Crystal record: GaAl2B5N8 (P3m1)

The starting structure is that of BN (P6_3/mmc), with 1/4 of the B replaced by Al and 1/8 of the B replaced by Ga in one ordered arrangement.

The geometry is from r2SCAN+D3(BJ) (our DFT code, 500 eV cutoff) under symmetry constraints. Values from rVV10 (our DFT code) and the hybrid HSE06+D3(BJ) (our DFT code) follow a separate relaxation.

Computing times, on virtual CPUs of a shared AMD EPYC server
Method | k-points | One run
r2SCAN+D3(BJ) (our DFT code) | 13×13×1 | 46 s on 1 CPU
r2SCAN+D3(BJ) (VASP) | 13×13×1 | not given
rVV10 (our DFT code) | 13×13×1 | 33 s on 1 CPU
r2SCAN+D3(BJ)-ATM (our DFT code) | 13×13×1 | 25 s on 1 CPU
HSE06+D3(BJ) (our DFT code) | 12×12×1 | 1.9 min on 2 CPUs
One run is the wall time to compute the 16-atom cell from scratch, at fixed geometry with those k-points, plus any analysis of its bands, orbitals and charges, which differs between methods.

A machine-learned potential finds that this structure, once disturbed, distorts and gains at least 358 meV per atom. HSE06+D3(BJ) (our DFT code): In tests on layered crystals, this functional made a layer's own lattice about 1% too small, and put the layers about 3% too close. HSE06+D3(BJ) tends to make a metal's bands too wide and its moments too large, so a GGA is often nearer to measurement. The density of states is a broadened average over interpolated bands, and can be 20% or more from the value at the Fermi level itself. A review of the runs doubts the density of states from r2SCAN+D3(BJ) (our DFT code) and r2SCAN+D3(BJ)-ATM (our DFT code), as the average over energy may be far from the value at the Fermi level itself, and can even change the other way.

data_GaAl2B5N8
_symmetry_space_group_name_H-M 'P3m1'
_symmetry_Int_Tables_number 156
_cell_length_a 2.729
_cell_length_b 2.729
_cell_length_c 26.908
_cell_angle_alpha 90
_cell_angle_beta 90
_cell_angle_gamma 120
loop_
_atom_site_label
_atom_site_fract_x
_atom_site_fract_y
_atom_site_fract_z
B1 0 0 0.0603
B2 0 0 0.3106
B3 0 0 0.6846
B4 0 0 0.5632
B5 0 0 0.8059
N1 0.6667 0.3333 0.0616
N2 0.3333 0.6667 0.1994
N3 0.6667 0.3333 0.3118
N4 0.3333 0.6667 0.4496
N5 0.6667 0.3333 0.5643
N6 0.3333 0.6667 0.6856
N7 0.6667 0.3333 0.8067
N8 0.3333 0.6667 0.9544
Al1 0 0 0.182
Al2 0 0 0.4322
Ga1 0 0 0.9278

Formation energy (eV/atom): r2SCAN+D3(BJ) gives −0.451, rVV10 gives −0.402, HSE06+D3(BJ) gives −0.359
Volume per atom (Å³): r2SCAN+D3(BJ) gives 10.85, rVV10 gives 11.23, HSE06+D3(BJ) gives 10.57
Density of states within 0.4 eV of E_F (states/eV per atom): r2SCAN+D3(BJ) gives 0.07, rVV10 gives 0.09

It has no band gap in r2SCAN+D3(BJ), and the states at the Fermi level are mainly N p. VdW-DF2 in the program VASP disagrees on the volume per atom, giving 12.19 Å³.